La2FeRhGe4 (Amm2)

The starting structure is a calculated one from the Open Quantum Materials Database.

VASP relaxed the cell in r2SCAN, with PBE PAW potentials (Fe, Ge_d, Rh_pv, La), a 500 eV cutoff, Gaussian smearing of 0.1 eV. A copy was also relaxed with PBEsol (VASP) and the machine-learned potential MACE-MPA-0.

Computing times, on virtual CPUs of a shared Intel Xeon server
Method | k-points | One run
r2SCAN (VASP) | 9×9×9 | 7.7 min on 16 CPUs
PBEsol (VASP) | 9×9×9 | 2.1 min on 12 CPUs
LAK (VASP) | 9×9×9 | 13 min on 2 CPUs
TM (VASP) | 9×9×9 | 50 min on 6 CPUs
MACE-MPA-0 | n/a | under 1 s on 1 CPU
One run is the wall time to compute the 8-atom cell from scratch, at fixed geometry with those k-points, plus any analysis of its bands, orbitals and charges, which differs between methods.

The properties listed below are for a state with no moment on Fe. The density of states is a broadened average over interpolated bands, and can be 20% or more from the value at the Fermi level itself. The k-mesh alone can make changes of about 3% in the density of states, so its trend here is hardly resolved. A review of the runs doubts the density of states, as the average over energy may be far from the value at the Fermi level itself, and can even change the other way.

The crystal is orthorhombic (Amm2). Its primitive cell in POSCAR format:
La2FeRhGe4
1.0
0 -4.1805 0
0 0 4.2615
-8.9556 0 -2.1307
Fe Ge Rh La
1 4 1 2
Direct
0 0.3562 0.7125
0 0.644 0.2879
0 0.7918 0.5836
0.5 0.4198 0.8396
0.5 0.567 0.134
0.5 0.8562 0.7123
0 0.9994 0.9989
0.5 0.2126 0.4252

Formation energy (eV/atom): r2SCAN gives −0.690, PBEsol gives −0.733, MACE-MPA-0 gives −0.690
Volume per atom (Å³): r2SCAN gives 19.94, PBEsol gives 19.39, MACE-MPA-0 gives 20.46
Bulk modulus (GPa): MACE-MPA-0 gives 81
Density of states at E_F (states/eV per atom): r2SCAN gives 0.41, PBEsol gives 0.49

It has no band gap in r2SCAN.

At 0 K, MACE-MPA-0 finds no imaginary vibration in a supercell of 32 atoms.